Crystal record: LaScTe (P4/nmm)

This crystal was built from LaSbTe (P4/nmm) by replacing Sb by Sc.

The geometry is from PBE (our DFT code, 420 eV cutoff) under symmetry constraints. Single-point runs followed with r2SCAN (VASP). Values from the machine-learned potential MACE-MPA-0 follow a separate relaxation.

Computing times, on virtual CPUs of a shared Intel Xeon (Granite Rapids) server
Method | k-points | One run
PBE (our DFT code) | 8×8×4 | 58 s on 1 CPU
r2SCAN (VASP) | 8×8×4 | not given
MACE-MPA-0 | n/a | under 1 s on 1 CPU
One run is the wall time to compute the 6-atom cell from scratch, at fixed geometry with those k-points, plus any analysis of its bands, orbitals and charges, which differs between methods.

An atom moved by 1.1 Å as the cell relaxed, so its bonds may not be those that it was built with. The density of states is a broadened average over interpolated bands, and can be 20% or more from the value at the Fermi level itself.

Formation energy (eV/atom): PBE gives −0.956, MACE-MPA-0 gives −0.991
Volume per atom (Å³): PBE gives 28.13, MACE-MPA-0 gives 27.76
Bulk modulus (GPa): PBE gives 61, MACE-MPA-0 gives 56
Density of states at E_F (states/eV per atom): PBE gives 0.91, r2SCAN gives 0.82
Shear modulus (GPa): PBE gives 29, MACE-MPA-0 gives 27
Debye temperature from elasticity (K): PBE gives 240, MACE-MPA-0 gives 230
Highest phonon at Γ (cm⁻¹): PBE gives 231, MACE-MPA-0 gives 206

It has no band gap in PBE, and the states at the Fermi level are mainly Sc d and La d.

At 0 K, PBE finds no imaginary vibration at the zone centre.

The crystal is tetragonal (P4/nmm). Its primitive cell in POSCAR format:
LaScTe
1.0
4.4341 0 0
0 4.4341 0
0 0 8.5837
Sc Te La
2 2 2
Direct
0 0 0
0.5 0.5 0
0 0.5 0.2489
0.5 0 0.7511
0 0.5 0.6472
0.5 0 0.3528